Relaxed structures: YWB4

Films of YWB4 with (010) faces were cut to different thicknesses. Each has the bulk's composition, and bare surfaces. The in-plane lattice was held at the bulk's, and all atoms relaxed.

YWB4 (Pbam), relaxed in r2SCAN:
{"group": "Pbam", "cell": {"a": 6.032, "b": 11.65, "c": 3.621}, "sites": [["B", "4h", 0.0239, 0.6931, 0.5], ["B", "4h", 0.1136, 0.5473, 0.5], ["B", "4h", 0.1342, 0.9681, 0.5], ["B", "4h", 0.2141, 0.8139, 0.5], ["W", "4g", 0.1296, 0.4162, 0], ["Y", "4g", 0.1271, 0.1493, 0]]}

YWB4 (Pbam), relaxed in PBEsol:
{"group": "Pbam", "cell": {"a": 6.006, "b": 11.6, "c": 3.586}, "sites": [["B", "4h", 0.0231, 0.6935, 0.5], ["B", "4h", 0.1139, 0.5474, 0.5], ["B", "4h", 0.1336, 0.9677, 0.5], ["B", "4h", 0.2132, 0.8135, 0.5], ["W", "4g", 0.1305, 0.4158, 0], ["Y", "4g", 0.1268, 0.1495, 0]]}

YWB4 (Pbam), relaxed in r2SCAN+D3(BJ):
{"group": "Pbam", "cell": {"a": 6.01, "b": 11.608, "c": 3.606}, "sites": [["B", "4h", 0.0239, 0.6932, 0.5], ["B", "4h", 0.1137, 0.5473, 0.5], ["B", "4h", 0.1339, 0.968, 0.5], ["B", "4h", 0.2138, 0.8137, 0.5], ["W", "4g", 0.1299, 0.416, 0], ["Y", "4g", 0.1271, 0.1494, 0]]}

The (010) surface of YWB4 (Pbam), 5.8 Å film, relaxed in r2SCAN:
12
Lattice="3.6205 0 0 0 6.0322 0 0 0 17.4866" pbc="T T F"
B 1.81 4.276 6.688
B 1.81 5.953 6.669
Y 0 2.299 7.003
W 0 5.244 7.678
B 1.81 0.733 8.137
B 1.81 3.815 8.439
B 1.81 2.217 9.048
B 1.81 5.299 9.349
W 0 0.789 9.808
Y 0 3.733 10.484
B 1.81 0.08 10.818
B 1.81 1.756 10.799

The (010) surface of YWB4 (Pbam), 5.8 Å film, relaxed in PBEsol:
12
Lattice="3.586 0 0 0 6.0063 0 0 0 17.4866" pbc="T T F"
B 1.793 4.263 6.69
B 1.793 5.945 6.655
Y 0 2.282 7.031
W 0 5.22 7.675
B 1.793 0.726 8.146
B 1.793 3.797 8.431
B 1.793 2.21 9.056
B 1.793 5.28 9.341
W 0 0.786 9.811
Y 0 3.724 10.456
B 1.793 0.062 10.831
B 1.793 1.744 10.797

The (010) surface of YWB4 (Pbam), 5.8 Å film, relaxed in r2SCAN+D3(BJ):
12
Lattice="3.6056 0 0 0 6.01 0 0 0 17.4866" pbc="T T F"
B 1.803 4.261 6.682
B 1.803 5.942 6.661
Y 0 2.289 6.991
W 0 5.227 7.674
B 1.803 0.731 8.139
B 1.803 3.799 8.438
B 1.803 2.211 9.049
B 1.803 5.279 9.348
W 0 0.783 9.813
Y 0 3.721 10.496
B 1.803 0.068 10.826
B 1.803 1.749 10.805

The (010) surface of YWB4 (Pbam), 11.6 Å film, relaxed in r2SCAN:
24
Lattice="3.6205 0 0 0 6.0322 0 0 0 23.2854" pbc="T T F"
B 1.81 6.012 6.63
B 1.81 4.332 6.687
Y 0 2.282 6.979
W 0 5.255 7.65
B 1.81 0.73 8.182
B 1.81 3.828 8.413
B 1.81 2.22 9.093
B 1.81 5.354 9.321
W 0 0.781 9.689
Y 0 3.792 10.472
B 1.81 1.738 10.892
B 1.81 5.9 10.987
B 1.81 2.884 12.299
B 1.81 4.754 12.393
Y 0 0.776 12.814
W 0 3.797 13.597
B 1.81 2.338 13.964
B 1.81 5.236 14.192
B 1.81 0.812 14.873
B 1.81 3.746 15.104
W 0 2.239 15.635
Y 0 5.298 16.306
B 1.81 1.316 16.598
B 1.81 2.995 16.656

The (010) surface of YWB4 (Pbam), 11.6 Å film, relaxed in PBEsol:
24
Lattice="3.586 0 0 0 6.0063 0 0 0 23.2854" pbc="T T F"
B 1.793 6.003 6.629
B 1.793 4.317 6.7
Y 0 2.267 7.02
W 0 5.226 7.662
B 1.793 0.726 8.192
B 1.793 3.807 8.417
B 1.793 2.21 9.107
B 1.793 5.33 9.326
W 0 0.777 9.706
Y 0 3.772 10.48
B 1.793 1.732 10.901
B 1.793 5.877 10.993
B 1.793 2.873 12.292
B 1.793 4.735 12.385
Y 0 0.769 12.806
W 0 3.78 13.58
B 1.793 2.326 13.959
B 1.793 5.213 14.178
B 1.793 0.804 14.869
B 1.793 3.729 15.093
W 0 2.223 15.624
Y 0 5.271 16.265
B 1.793 1.314 16.585
B 1.793 3 16.656

The (010) surface of YWB4 (Pbam), 11.6 Å film, relaxed in r2SCAN+D3(BJ):
24
Lattice="3.6056 0 0 0 6.01 0 0 0 23.2854" pbc="T T F"
B 1.803 5.994 6.634
B 1.803 4.313 6.691
Y 0 2.272 6.984
W 0 5.235 7.658
B 1.803 0.728 8.188
B 1.803 3.813 8.418
B 1.803 2.213 9.101
B 1.803 5.333 9.326
W 0 0.78 9.697
Y 0 3.778 10.477
B 1.803 1.733 10.896
B 1.803 5.878 10.989
B 1.803 2.873 12.296
B 1.803 4.738 12.389
Y 0 0.773 12.809
W 0 3.785 13.589
B 1.803 2.328 13.96
B 1.803 5.218 14.185
B 1.803 0.808 14.868
B 1.803 3.733 15.097
W 0 2.23 15.628
Y 0 5.277 16.301
B 1.803 1.308 16.594
B 1.803 2.989 16.651

The (010) surface of YWB4 (Pbam), 17.4 Å film, relaxed in r2SCAN:
36
Lattice="3.6205 0 0 0 6.0322 0 0 0 29.0843" pbc="T T F"
B 1.81 6 6.615
B 1.81 4.318 6.675
Y 0 2.268 6.963
W 0 5.241 7.634
B 1.81 0.717 8.166
B 1.81 3.815 8.402
B 1.81 2.206 9.082
B 1.81 5.341 9.307
W 0 0.765 9.675
Y 0 3.773 10.456
B 1.81 1.721 10.884
B 1.81 5.889 10.974
B 1.81 2.873 12.293
B 1.81 4.746 12.38
Y 0 0.772 12.796
W 0 3.798 13.566
B 1.81 2.33 13.992
B 1.81 5.223 14.171
B 1.81 0.81 14.914
B 1.81 3.702 15.093
W 0 2.234 15.519
Y 0 5.26 16.288
B 1.81 1.286 16.704
B 1.81 3.16 16.791
B 1.81 0.144 18.11
B 1.81 4.311 18.2
Y 0 2.259 18.628
W 0 5.267 19.409
B 1.81 0.692 19.777
B 1.81 3.826 20.002
B 1.81 2.217 20.682
B 1.81 5.315 20.918
W 0 0.791 21.45
Y 0 3.764 22.121
B 1.81 1.714 22.409
B 1.81 0.032 22.469

The (010) surface of YWB4 (Pbam), 17.4 Å film, relaxed in PBEsol:
36
Lattice="3.586 0 0 0 6.0063 0 0 0 29.0843" pbc="T T F"
B 1.793 5.989 6.629
B 1.793 4.302 6.702
Y 0 2.26 7.016
W 0 5.217 7.66
B 1.793 0.717 8.189
B 1.793 3.798 8.42
B 1.793 2.201 9.109
B 1.793 5.319 9.326
W 0 0.767 9.704
Y 0 3.758 10.476
B 1.793 1.72 10.904
B 1.793 5.869 10.992
B 1.793 2.865 12.298
B 1.793 4.731 12.385
Y 0 0.767 12.802
W 0 3.787 13.565
B 1.793 2.318 13.992
B 1.793 5.204 14.169
B 1.793 0.802 14.916
B 1.793 3.688 15.092
W 0 2.219 15.519
Y 0 5.239 16.282
B 1.793 1.276 16.7
B 1.793 3.141 16.787
B 1.793 0.138 18.092
B 1.793 4.287 18.18
Y 0 2.248 18.608
W 0 5.239 19.38
B 1.793 0.687 19.758
B 1.793 3.805 19.975
B 1.793 2.208 20.664
B 1.793 5.289 20.895
W 0 0.789 21.425
Y 0 3.747 22.068
B 1.793 1.704 22.382
B 1.793 0.017 22.455

The (010) surface of YWB4 (Pbam), 17.4 Å film, relaxed in r2SCAN+D3(BJ):
36
Lattice="3.6056 0 0 0 6.01 0 0 0 29.0843" pbc="T T F"
B 1.803 5.984 6.629
B 1.803 4.3 6.689
Y 0 2.259 6.978
W 0 5.221 7.651
B 1.803 0.716 8.183
B 1.803 3.8 8.417
B 1.803 2.2 9.1
B 1.803 5.32 9.321
W 0 0.765 9.692
Y 0 3.76 10.47
B 1.803 1.717 10.897
B 1.803 5.867 10.986
B 1.803 2.862 12.299
B 1.803 4.73 12.385
Y 0 0.769 12.801
W 0 3.786 13.567
B 1.803 2.32 13.993
B 1.803 5.205 14.171
B 1.803 0.805 14.913
B 1.803 3.69 15.092
W 0 2.224 15.517
Y 0 5.241 16.283
B 1.803 1.28 16.699
B 1.803 3.148 16.786
B 1.803 0.143 18.099
B 1.803 4.293 18.187
Y 0 2.25 18.614
W 0 5.246 19.392
B 1.803 0.69 19.763
B 1.803 3.81 19.985
B 1.803 2.21 20.667
B 1.803 5.294 20.901
W 0 0.789 21.433
Y 0 3.751 22.106
B 1.803 1.71 22.395
B 1.803 0.026 22.455
